CdPb3Se4 (I-42m)

This crystal was modelled from BeZn3Se4 (I-42m) by replacing Be by Cd, then replacing Zn by Pb.

Method
PBEsol: plane-wave DFT (VASP), gave the structure
HSE06: hybrid DFT (VASP), relaxed for itself
MACE-MPA-0: machine-learned potential, relaxed for itself

Computing times, on virtual CPUs of a shared Intel Xeon server
Method | k-points | One run
PBEsol (VASP) | 6×6×6 | 2.1 min on 2 CPUs
r2SCAN (VASP) | 6×6×6 | 2.6 min on 12 CPUs
MS-PBEl (VASP) | 6×6×6 | 4.1 min on 12 CPUs
B3PW91 (VASP) | 3×3×3 | 3.9 min on 16 CPUs
HSE06 (VASP) | 3×3×3 | 3.2 min on 16 CPUs
MACE-MPA-0 | n/a | under 1 s on 1 CPU
One run is the wall time to compute the 8-atom cell from scratch, at fixed geometry with those k-points, plus any analysis of its bands, orbitals and charges, which differs between methods. Semilocal runs correct the energies, forces and stresses of B3PW91 (VASP) and HSE06 (VASP) for a coarse k-mesh, and a single run's time leaves them out.

A machine-learned potential finds that this structure, once disturbed, distorts and gains at least 87 meV per atom. Spin-orbit coupling is left out of the properties listed below, though the crystal holds Pb. The HSE06 k-mesh is coarse, which can put its gap about 0.05 eV off.

Structure
The crystal is tetragonal (I-42m). Its primitive cell in POSCAR format:
CdPb3Se4
1.0
-3.2982 3.2982 6.6402
3.2982 -3.2982 6.6402
3.2982 3.2982 -6.6402
Cd Pb Se
1 3 4
Direct
0.5 0.5 0
0 0 0
0.25 0.75 0.5
0.75 0.25 0.5
0.1511 0.6154 0
0.3846 0.3846 0.5357
0.6154 0.1511 0
0.8489 0.8489 0.4643

Cd has 4 Se at 2.66 Å; Pb has 4 Se at 2.93 to 2.94 Å.

Stability
At 0 K, PBEsol finds a vibration that is very soft or unstable.

Properties
Property | PBEsol | HSE06 | MACE-MPA-0
Band gap (eV) | 0.73 | 1.39 | n/a
Formation energy (eV/atom) | −0.321 | −0.462 | −0.445
Volume per atom (Å³) | 36.12 | 37.20 | 37.96
Harmonic-mean hole mass (m_e) | 0.59 | 0.61 | n/a
Highest TO phonon at Γ (cm⁻¹) | 155 | n/a | 139

In PBEsol the gap is nearly direct; the valence edge is mainly Se p; the conduction edge is mainly Pb p. The hybrid B3PW91 in the program VASP disagrees on the band gap, giving 1.79 eV.